Relaxed structures: TaWSSe3

In TaWSSe3, one W atom in 6 (next to 6 Se) was replaced by Sc, Ga or Bi. All runs used one cell of 36 atoms, in which the atoms and the lattice relaxed.

TaWSSe3 (P3m1), relaxed in r2SCAN+D3(BJ):
{"group": "P3m1", "cell": {"a": 3.341, "c": 25.607}, "sites": [["S", "1a", 0, 0, 0.0628], ["S", "1a", 0, 0, 0.5621], ["Se", "1a", 0, 0, 0.1858], ["Se", "1a", 0, 0, 0.6883], ["Se", "1b", "1/3", "2/3", 0.3094], ["Se", "1b", "1/3", "2/3", 0.4417], ["Se", "1b", "1/3", "2/3", 0.813], ["Se", "1b", "1/3", "2/3", 0.9416], ["Ta", "1a", 0, 0, 0.3757], ["Ta", "1b", "1/3", "2/3", 0.6213], ["W", "1a", 0, 0, 0.8773], ["W", "1b", "1/3", "2/3", 0.1209]]}

TaWSSe3 (P3m1), relaxed in rVV10:
{"group": "P3m1", "cell": {"a": 3.391, "c": 25.804}, "sites": [["S", "1a", 0, 0, 0.0621], ["S", "1a", 0, 0, 0.5615], ["Se", "1a", 0, 0, 0.1864], ["Se", "1a", 0, 0, 0.6889], ["Se", "1b", "1/3", "2/3", 0.3088], ["Se", "1b", "1/3", "2/3", 0.4427], ["Se", "1b", "1/3", "2/3", 0.8122], ["Se", "1b", "1/3", "2/3", 0.9425], ["Ta", "1a", 0, 0, 0.3759], ["Ta", "1b", "1/3", "2/3", 0.621], ["W", "1a", 0, 0, 0.8774], ["W", "1b", "1/3", "2/3", 0.1206]]}

TaWSSe3 (P3m1), relaxed in HSE06+D3(BJ):
{"group": "P3m1", "cell": {"a": 3.285, "c": 24.599}, "sites": [["S", "1a", 0, 0, 0.0604], ["S", "1a", 0, 0, 0.5595], ["Se", "1a", 0, 0, 0.1886], ["Se", "1a", 0, 0, 0.6912], ["Se", "1b", "1/3", "2/3", 0.3065], ["Se", "1b", "1/3", "2/3", 0.4445], ["Se", "1b", "1/3", "2/3", 0.81], ["Se", "1b", "1/3", "2/3", 0.9441], ["Ta", "1a", 0, 0, 0.3756], ["Ta", "1b", "1/3", "2/3", 0.6214], ["W", "1a", 0, 0, 0.8771], ["W", "1b", "1/3", "2/3", 0.121]]}

Sc substituting for W (next to 6 Se) in TaWSSe3 (P3m1), 1 in 6, relaxed in r2SCAN+D3(BJ):
{"group": "P31m", "cell": {"a": 5.853, "c": 25.525}, "sites": [["S", "1a", 0, 0, 0.0628], ["S", "1a", 0, 0, 0.5626], ["S", "2b", "1/3", "2/3", 0.063], ["S", "2b", "1/3", "2/3", 0.5626], ["Sc", "1a", 0, 0, 0.877], ["Se", "1a", 0, 0, 0.1854], ["Se", "1a", 0, 0, 0.6884], ["Se", "2b", "1/3", "2/3", 0.1854], ["Se", "2b", "1/3", "2/3", 0.6882], ["Se", "3c", 0, 0.6469, 0.8122], ["Se", "3c", 0, 0.6473, 0.942], ["Se", "3c", 0, 0.6667, 0.4416], ["Se", "3c", 0, 0.6667, 0.3099], ["Ta", "1a", 0, 0, 0.3758], ["Ta", "2b", "1/3", "2/3", 0.3758], ["Ta", "3c", 0, 0.6667, 0.6215], ["W", "2b", "1/3", "2/3", 0.8772], ["W", "3c", 0, 0.6666, 0.1207]]}

Sc substituting for W (next to 6 Se) in TaWSSe3 (P3m1), 1 in 6, relaxed in rVV10:
{"group": "P31m", "cell": {"a": 5.937, "c": 25.708}, "sites": [["S", "1a", 0, 0, 0.0624], ["S", "1a", 0, 0, 0.5618], ["S", "2b", "1/3", "2/3", 0.0625], ["S", "2b", "1/3", "2/3", 0.5617], ["Sc", "1a", 0, 0, 0.8771], ["Se", "1a", 0, 0, 0.1862], ["Se", "1a", 0, 0, 0.6888], ["Se", "2b", "1/3", "2/3", 0.1862], ["Se", "2b", "1/3", "2/3", 0.6886], ["Se", "3c", 0, 0.6485, 0.8115], ["Se", "3c", 0, 0.6488, 0.9429], ["Se", "3c", 0, 0.6667, 0.4425], ["Se", "3c", 0, 0.6667, 0.3091], ["Ta", "1a", 0, 0, 0.376], ["Ta", "2b", "1/3", "2/3", 0.376], ["Ta", "3c", 0, 0.6667, 0.621], ["W", "2b", "1/3", "2/3", 0.8773], ["W", "3c", 0, 0.6666, 0.1207]]}

Sc substituting for W (next to 6 Se) in TaWSSe3 (P3m1), 1 in 6, relaxed in HSE06+D3(BJ):
{"group": "P31m", "cell": {"a": 5.756, "c": 24.542}, "sites": [["S", "1a", 0, 0, 0.0606], ["S", "1a", 0, 0, 0.56], ["S", "2b", "1/3", "2/3", 0.0608], ["S", "2b", "1/3", "2/3", 0.56], ["Sc", "1a", 0, 0, 0.8768], ["Se", "1a", 0, 0, 0.1882], ["Se", "1a", 0, 0, 0.6913], ["Se", "2b", "1/3", "2/3", 0.1882], ["Se", "2b", "1/3", "2/3", 0.691], ["Se", "3c", 0, 0.6474, 0.8093], ["Se", "3c", 0, 0.6478, 0.9444], ["Se", "3c", 0, 0.6666, 0.4442], ["Se", "3c", 0, 0.6667, 0.3069], ["Ta", "1a", 0, 0, 0.3757], ["Ta", "2b", "1/3", "2/3", 0.3757], ["Ta", "3c", 0, 0.6668, 0.6216], ["W", "2b", "1/3", "2/3", 0.877], ["W", "3c", 0, 0.6667, 0.121]]}

Ga substituting for W (next to 6 Se) in TaWSSe3 (P3m1), 1 in 6, relaxed in r2SCAN+D3(BJ):
{"group": "P31m", "cell": {"a": 5.835, "c": 25.577}, "sites": [["Ga", "1a", 0, 0, 0.877], ["S", "1a", 0, 0, 0.0633], ["S", "1a", 0, 0, 0.5621], ["S", "2b", "1/3", "2/3", 0.0634], ["S", "2b", "1/3", "2/3", 0.5621], ["Se", "1a", 0, 0, 0.1858], ["Se", "1a", 0, 0, 0.6879], ["Se", "2b", "1/3", "2/3", 0.1858], ["Se", "2b", "1/3", "2/3", 0.6877], ["Se", "3c", 0, 0.6506, 0.8123], ["Se", "3c", 0, 0.6511, 0.9421], ["Se", "3c", 0, "2/3", 0.3098], ["Se", "3c", 0, 0.6667, 0.4415], ["Ta", "1a", 0, 0, 0.3758], ["Ta", "2b", "1/3", "2/3", 0.3758], ["Ta", "3c", 0, 0.6666, 0.621], ["W", "2b", "1/3", "2/3", 0.8773], ["W", "3c", 0, 0.6666, 0.1212]]}

Ga substituting for W (next to 6 Se) in TaWSSe3 (P3m1), 1 in 6, relaxed in rVV10:
{"group": "P31m", "cell": {"a": 5.928, "c": 25.752}, "sites": [["Ga", "1a", 0, 0, 0.8773], ["S", "1a", 0, 0, 0.0626], ["S", "1a", 0, 0, 0.5616], ["S", "2b", "1/3", "2/3", 0.0628], ["S", "2b", "1/3", "2/3", 0.5616], ["Se", "1a", 0, 0, 0.1864], ["Se", "1a", 0, 0, 0.6885], ["Se", "2b", "1/3", "2/3", 0.1864], ["Se", "2b", "1/3", "2/3", 0.6883], ["Se", "3c", 0, 0.6481, 0.9433], ["Se", "3c", 0, 0.6481, 0.8112], ["Se", "3c", 0, 0.6667, 0.3091], ["Se", "3c", 0, 0.6667, 0.4425], ["Ta", "1a", 0, 0, 0.3759], ["Ta", "2b", "1/3", "2/3", 0.3759], ["Ta", "3c", 0, 0.6667, 0.6208], ["W", "2b", "1/3", "2/3", 0.8772], ["W", "3c", 0, 0.6667, 0.1209]]}

Ga substituting for W (next to 6 Se) in TaWSSe3 (P3m1), 1 in 6, relaxed in HSE06+D3(BJ):
{"group": "P31m", "cell": {"a": 5.736, "c": 24.588}, "sites": [["Ga", "1a", 0, 0, 0.8769], ["S", "1a", 0, 0, 0.0609], ["S", "1a", 0, 0, 0.5597], ["S", "2b", "1/3", "2/3", 0.0611], ["S", "2b", "1/3", "2/3", 0.5597], ["Se", "1a", 0, 0, 0.1886], ["Se", "1a", 0, 0, 0.691], ["Se", "2b", "1/3", "2/3", 0.1886], ["Se", "2b", "1/3", "2/3", 0.6907], ["Se", "3c", 0, 0.6509, 0.9444], ["Se", "3c", 0, 0.651, 0.809], ["Se", "3c", 0, 0.6667, 0.4442], ["Se", "3c", 0, 0.6667, 0.3069], ["Ta", "1a", 0, 0, 0.3757], ["Ta", "2b", "1/3", "2/3", 0.3757], ["Ta", "3c", 0, 0.6668, 0.6214], ["W", "2b", "1/3", "2/3", 0.8767], ["W", "3c", 0, 0.6667, 0.1214]]}

Bi substituting for W (next to 6 Se) in TaWSSe3 (P3m1), 1 in 6, relaxed in r2SCAN+D3(BJ):
{"group": "P31m", "cell": {"a": 5.901, "c": 25.527}, "sites": [["Bi", "1a", 0, 0, 0.8768], ["S", "1a", 0, 0, 0.0638], ["S", "1a", 0, 0, 0.5623], ["S", "2b", "1/3", "2/3", 0.0642], ["S", "2b", "1/3", "2/3", 0.5623], ["Se", "1a", 0, 0, 0.1859], ["Se", "1a", 0, 0, 0.6876], ["Se", "2b", "1/3", "2/3", 0.1859], ["Se", "2b", "1/3", "2/3", 0.687], ["Se", "3c", 0, 0.6211, 0.8098], ["Se", "3c", 0, 0.6216, 0.9441], ["Se", "3c", 0, 0.6666, 0.4412], ["Se", "3c", 0, 0.6667, 0.3103], ["Ta", "1a", 0, 0, 0.3759], ["Ta", "2b", "1/3", "2/3", 0.3759], ["Ta", "3c", 0, 0.6669, 0.6207], ["W", "2b", "1/3", "2/3", 0.877], ["W", "3c", 0, 0.6668, 0.1216]]}

Bi substituting for W (next to 6 Se) in TaWSSe3 (P3m1), 1 in 6, relaxed in rVV10:
{"group": "P31m", "cell": {"a": 5.992, "c": 25.698}, "sites": [["Bi", "1a", 0, 0, 0.877], ["S", "1a", 0, 0, 0.0633], ["S", "1a", 0, 0, 0.5616], ["S", "2b", "1/3", "2/3", 0.0639], ["S", "2b", "1/3", "2/3", 0.5615], ["Se", "1a", 0, 0, 0.1867], ["Se", "1a", 0, 0, 0.688], ["Se", "2b", "1/3", "2/3", 0.1868], ["Se", "2b", "1/3", "2/3", 0.6874], ["Se", "3c", 0, 0.6199, 0.8087], ["Se", "3c", 0, 0.6199, 0.9453], ["Se", "3c", 0, 0.6666, 0.4421], ["Se", "3c", 0, 0.6667, 0.3095], ["Ta", "1a", 0, 0, 0.376], ["Ta", "2b", "1/3", "2/3", 0.376], ["Ta", "3c", 0, 0.6669, 0.6202], ["W", "2b", "1/3", "2/3", 0.877], ["W", "3c", 0, 0.6669, 0.1216]]}

Bi substituting for W (next to 6 Se) in TaWSSe3 (P3m1), 1 in 6, relaxed in HSE06+D3(BJ):
{"group": "P31m", "cell": {"a": 5.8, "c": 24.527}, "sites": [["Bi", "1a", 0, 0, 0.8765], ["S", "1a", 0, 0, 0.0611], ["S", "1a", 0, 0, 0.5602], ["S", "2b", "1/3", "2/3", 0.0618], ["S", "2b", "1/3", "2/3", 0.5602], ["Se", "1a", 0, 0, 0.1884], ["Se", "1a", 0, 0, 0.6911], ["Se", "2b", "1/3", "2/3", 0.1885], ["Se", "2b", "1/3", "2/3", 0.6902], ["Se", "3c", 0, 0.6226, 0.9464], ["Se", "3c", 0, 0.6227, 0.8064], ["Se", "3c", 0, 0.6666, 0.444], ["Se", "3c", 0, 0.6667, 0.3074], ["Ta", "1a", 0, 0, 0.3759], ["Ta", "2b", "1/3", "2/3", 0.3759], ["Ta", "3c", 0, 0.6672, 0.6213], ["W", "2b", "1/3", "2/3", 0.8764], ["W", "3c", 0, 0.6671, 0.1215]]}
